Relaxed structures: CaY3Ag4

One point defect at a time was put into CaY3Ag4: Ag-on-Y antisite (site 2 of 3); Y interstitial. The perfect cell has 32 atoms. Its lattice was held, and the atoms relaxed.

CaY3Ag4 (P4/mmm), relaxed in r2SCAN+rVV10:
{"group": "P4/mmm", "cell": {"a": 5.115, "c": 7.219}, "sites": [["Ag", "4i", 0, 0.5, 0.2575], ["Ca", "1a", 0, 0, 0], ["Y", "1b", 0, 0, 0.5], ["Y", "1c", 0.5, 0.5, 0], ["Y", "1d", 0.5, 0.5, 0.5]]}

A neutral Ag-on-Y antisite (site 2 of 3) in CaY3Ag4 (P4/mmm), 32-atom cell, relaxed in r2SCAN:
{"group": "I4/mmm", "cell": {"a": 10.286, "c": 14.513}, "sites": [["Ag", "2b", 0, 0, 0.5], ["Ag", "16n", 0, 0.2465, 0.1273], ["Ag", "16n", 0, 0.2556, 0.3682], ["Ca", "8h", 0.24, 0.24, 0.5], ["Y", "2a", 0, 0, 0], ["Y", "4c", 0, 0.5, 0], ["Y", "4d", 0, 0.5, 0.25], ["Y", "4e", 0, 0, 0.2578], ["Y", "8f", 0.25, 0.25, 0.25]]}

A neutral Ag-on-Y antisite (site 2 of 3) in CaY3Ag4 (P4/mmm), 32-atom cell, relaxed in PBEsol:
{"group": "I4/mmm", "cell": {"a": 10.159, "c": 14.367}, "sites": [["Ag", "2a", 0, 0, 0], ["Ag", "16n", 0, 0.2465, 0.3726], ["Ag", "16n", 0, 0.2549, 0.1315], ["Ca", "8h", 0.2403, 0.2403, 0], ["Y", "2b", 0, 0, 0.5], ["Y", "4c", 0, 0.5, 0], ["Y", "4d", 0, 0.5, 0.25], ["Y", "4e", 0, 0, 0.2421], ["Y", "8f", 0.25, 0.25, 0.25]]}

A neutral Ag-on-Y antisite (site 2 of 3) in CaY3Ag4 (P4/mmm), 32-atom cell, relaxed in r2SCAN+rVV10:
{"group": "I4/mmm", "cell": {"a": 10.231, "c": 14.437}, "sites": [["Ag", "2b", 0, 0, 0.5], ["Ag", "16n", 0, 0.2466, 0.127], ["Ag", "16n", 0, 0.2543, 0.3691], ["Ca", "8h", 0.2405, 0.2405, 0.5], ["Y", "2a", 0, 0, 0], ["Y", "4c", 0, 0.5, 0], ["Y", "4d", 0, 0.5, 0.25], ["Y", "4e", 0, 0, 0.2574], ["Y", "8f", 0.25, 0.25, 0.25]]}

A neutral Y interstitial in CaY3Ag4 (P4/mmm), 32-atom cell, relaxed in r2SCAN:
{"group": "Imm2", "cell": {"a": 10.286, "b": 14.513, "c": 10.286}, "sites": [["Ag", "4d", 0, 0.1354, 0.7476], ["Ag", "4d", 0, 0.1355, 0.2678], ["Ag", "4d", 0, 0.3912, 0.2433], ["Ag", "4d", 0, 0.3913, 0.7722], ["Ag", "8e", 0.208, 0.1517, 0.5069], ["Ag", "8e", 0.2399, 0.136, 0.0076], ["Ca", "4c", 0.234, 0, 0.7843], ["Ca", "4c", 0.2344, 0, 0.2313], ["Y", "2a", 0, 0, 0.0079], ["Y", "2a", 0, 0, 0.5076], ["Y", "2b", 0, 0.5, 0.5075], ["Y", "4c", 0.1329, 0.5, 0.0081], ["Y", "4d", 0, 0.2599, 0.0073], ["Y", "4d", 0, 0.2753, 0.5079], ["Y", "8e", 0.2498, 0.2502, 0.2573]]}

A neutral Y interstitial in CaY3Ag4 (P4/mmm), 32-atom cell, relaxed in r2SCAN+rVV10:
{"group": "Imm2", "cell": {"a": 10.231, "b": 14.437, "c": 10.231}, "sites": [["Ag", "4d", 0, 0.1353, 0.7472], ["Ag", "4d", 0, 0.1353, 0.2681], ["Ag", "4d", 0, 0.391, 0.2434], ["Ag", "4d", 0, 0.3911, 0.772], ["Ag", "8e", 0.2076, 0.1516, 0.5072], ["Ag", "8e", 0.2399, 0.1356, 0.0076], ["Ca", "4c", 0.2342, 0, 0.7837], ["Ca", "4c", 0.2344, 0, 0.2317], ["Y", "2a", 0, 0, 0.0078], ["Y", "2a", 0, 0, 0.5076], ["Y", "2b", 0, 0.5, 0.5075], ["Y", "4c", 0.1327, 0.5, 0.0079], ["Y", "4d", 0, 0.2598, 0.0074], ["Y", "4d", 0, 0.2757, 0.5078], ["Y", "8e", 0.2499, 0.2501, 0.2574]]}
